Relaxed structures: ScInO3

In ScInO3, a fraction x of the In atoms was replaced by Ga. Every composition used one cell of 10 atoms with 2 of these sites, and the atoms and the lattice relaxed.

Sc2InGaO6 (R3), relaxed in r2SCAN (our DFT code):
{"group": "R3", "cell": {"a": 5.287, "c": 14.17}, "sites": [["Ga", "3a", 0, 0, 0.1471], ["In", "3a", 0, 0, 0.6411], ["O", "9b", 0.0127, 0.3628, 0.4191], ["O", "9b", 0.0483, 0.6744, 0.9143], ["Sc", "3a", 0, 0, 0.3576], ["Sc", "3a", 0, 0, 0.854]]}

Sc2InGaO6 (R3), relaxed in LDA (CP2K):
{"group": "R3", "cell": {"a": 5.249, "c": 14.017}, "sites": [["Ga", "3a", 0, 0, 0.1463], ["In", "3a", 0, 0, 0.6397], ["O", "9b", 0.0131, 0.318, 0.7528], ["O", "9b", 0.0518, 0.6789, 0.9147], ["Sc", "3a", 0, 0, 0.3578], ["Sc", "3a", 0, 0, 0.8536]]}
